Pb7GaSn (P312)

Pb7GaSn was derived from In7Sn2 (P-31m) by replacing In by Pb, then replacing 50% of the Sn by Ga in an ordered pattern.

How was it computed?
We optimised the atoms and lattice with plane-wave r2SCAN in VASP, keeping the symmetry. For comparison we relaxed it with PBEsol (GPAW), the machine-learned potential PET-MAD-S 1.6 and OFR2 (VASP).

Computing times, on virtual CPUs of a shared Intel Xeon server
Method | k-points | One run
r2SCAN (VASP) | 7×7×4 | not given
r2SCAN (GPAW) | 7×7×4 | 13 min on 8 CPUs
PBEsol (GPAW) | 7×7×4 | 3 min on 6 CPUs
OFR2 (VASP) | 7×7×4 | not given
LAK (VASP) | 7×7×4 | not given
HSE06 (VASP) | 6×6×4 | not given
PET-MAD-S 1.6 | n/a | under 1 s on 1 CPU
One run is the wall time to compute the 9-atom cell from scratch, at fixed geometry with those k-points, plus any analysis of its bands, orbitals and charges, which differs between methods. HSE06 (VASP) takes its exact exchange from every second k-point along each axis.

OFR2 is an orbital-free form of r2SCAN, made for metals, which takes the density's Laplacian in place of the kinetic energy density. The density of states is a broadened average over interpolated bands, and can be 20% or more from the value at the Fermi level itself.

What does the calculation predict?
Property | r2SCAN | PBEsol | PET-MAD-S 1.6 | OFR2
Formation energy (eV/atom) | 0.049 | 0.003 | 0.079 | 0.034
Volume per atom (Å³) | 29.64 | 28.37 | 29.89 | 28.59
Bulk modulus (GPa) | n/a | n/a | 44 | n/a
Density of states within 0.4 eV of E_F (states/eV per atom) | 0.43 | 0.43 | n/a | 0.44

It has no band gap in r2SCAN, and the states at the Fermi level are mainly Pb p. It has none in HSE06 either. LAK in the program VASP disagrees on the volume per atom, giving 33.08 Å³.

What is known of its stability?
At 0 K, PET-MAD-S 1.6 finds a vibration that is very soft or unstable. In r2SCAN it is unstable against its elements.

Where are the atoms?
data_Pb7GaSn
_symmetry_space_group_name_H-M 'P312'
_symmetry_Int_Tables_number 149
_cell_length_a 6.05
_cell_length_b 6.05
_cell_length_c 8.417
_cell_angle_alpha 90
_cell_angle_beta 90
_cell_angle_gamma 120
loop_
_atom_site_label
_atom_site_fract_x
_atom_site_fract_y
_atom_site_fract_z
Pb1 0 0 0
Pb2 0.0023 0.3386 0.3231
Ga1 0.3333 0.6667 0
Sn1 0.6667 0.3333 0